Orthorhombic In4Al4As3PBi4 from first principles

In4Al4As3PBi4 was derived from InAlAsSb (Pmm2; itself made from AlSb by substitution) by replacing Sb by Bi, then replacing 25% of the As by P in an ordered pattern.

Method
PBEsol: plane-wave DFT (VASP), gave the structure
PET-OMat-S: machine-learned potential, relaxed for itself

Computing times, on virtual CPUs of a shared server
Method | k-points | One run
PBEsol (VASP) | 5×5×5 | 5.7 min on 16 CPUs
PET-OMat-S | n/a | under 1 s on 1 CPU
One run is the wall time to compute the 16-atom cell from scratch, at fixed geometry with those k-points, plus any analysis of its bands, orbitals and charges, which differs between methods.

The formation energy's elemental references include orthorhombic P.

Structure
The crystal is orthorhombic, Imm2 (No. 44), with a = 8.623 Å, b = 8.782 Å, c = 12.420 Å. Its sites are Al 4c (0.243, 0, 0.7357), 4c (0.250, 0, 0.2384); P 2a (0, 0, 0.6328); As 2a (0, 0, 0.1338), 2b (0, 1/2, 0.1356), 2b (1/2, 0, 0.1335); In 4d (0, 0.251, 0.0136), 4d (0, 0.246, 0.5145); Bi 8e (0.250, 0.251, 0.3650).

Properties
Method | Formation energy (eV/atom) | Volume per atom (Å³) | Bulk modulus (GPa)
PBEsol | −0.059 | 29.39 | n/a
PET-OMat-S | −0.088 | 30.82 | 44

It has no band gap in PBEsol.

Stability
At 0 K, PET-OMat-S finds no imaginary vibration at the zone centre.